Relaxed structures: AgAlNF

In AgAlNF, every Al atom was replaced by Y or In. Each began in the structure of AgAlNF, and the atoms and the lattice relaxed within its symmetry.

AgAlNF (P3m1), unstable to distortion according to a learned potential, relaxed in optB88-vdW (CP2K):
{"group": "P3m1", "cell": {"a": 3.536, "c": 5.936}, "sites": [["Ag", "1c", "2/3", "1/3", 0.9611], ["Al", "1a", 0, 0, 0.5355], ["F", "1c", "2/3", "1/3", 0.4296], ["N", "1a", 0, 0, 0.8344]]}

AgInNF (P3m1), unstable to distortion according to a learned potential, relaxed in optB88-vdW (CP2K):
{"group": "P3m1", "cell": {"a": 3.756, "c": 6.087}, "sites": [["Ag", "1c", "2/3", "1/3", 0.9456], ["F", "1c", "2/3", "1/3", 0.3868], ["In", "1a", 0, 0, 0.5372], ["N", "1a", 0, 0, 0.891]]}
